Tetragonal SnSi2Ge3 from first principles

The starting structure is that of SiGe (F-43m), with 1/3 of the Si replaced by Sn in one ordered arrangement.

Method
PBE: plane-wave DFT (GPAW), gave the structure
HSE06@PBE: hybrid DFT (GPAW), at the PBE geometry
MACE-MPA-0: machine-learned potential, relaxed for itself
r2SCAN: meta-GGA DFT (VASP), at the PBE geometry

Computing times, on virtual CPUs of a shared server
Method | k-points | One run
PBE (GPAW) | 8×8×8 | 2.6 min on 4 CPUs
r2SCAN (VASP) | 8×8×8 | not given
HSE06@PBE (GPAW) | 4×4×4 | 5.9 min on 2 CPUs
HSE06 (VASP) | 4×4×4 | not given
MACE-MPA-0 | n/a | under 1 s on 1 CPU
One run is the wall time to compute the 6-atom cell from scratch, at fixed geometry with those k-points, plus any analysis of its bands, orbitals and charges, which differs between methods.

Structure
The crystal is tetragonal (I-4m2). Its primitive cell in extended XYZ format, in Å:
6
Lattice="-2.0476 8.7418 -2.0476 2.0476 8.7418 2.0476 2.0476 -8.7418 -2.0476" pbc="T T T"
Si 0 14.486 0
Si 0 2.998 0
Ge 2.048 4.371 0
Ge 0 1.642 -2.048
Ge 0 7.1 -2.048
Sn 0 8.742 0

Si has 4 Ge at 2.46 to 2.47 Å; Sn has 4 Ge at 2.62 Å.

Properties
Property | Method and value
Band gap (eV) | PBE gives 0.14, HSE06@PBE gives 0.70, r2SCAN gives 0.41
Formation energy (eV/atom) | PBE gives 0.070, MACE-MPA-0 gives 0.070
Volume per atom (Å³) | PBE gives 24.43, MACE-MPA-0 gives 23.87
Bulk modulus (GPa) | MACE-MPA-0 gives 64
Harmonic-mean electron mass (m_e) | r2SCAN gives 0.075
Harmonic-mean hole mass (m_e) | r2SCAN gives 0.08
Highest TO phonon at Γ (cm⁻¹) | MACE-MPA-0 gives 304

The PBE gap is so narrow that the bands may be crossed or inverted.

Stability
At 0 K, revPBE in the program VASP finds no imaginary vibration at the zone centre. In PBE it is unstable against its elements.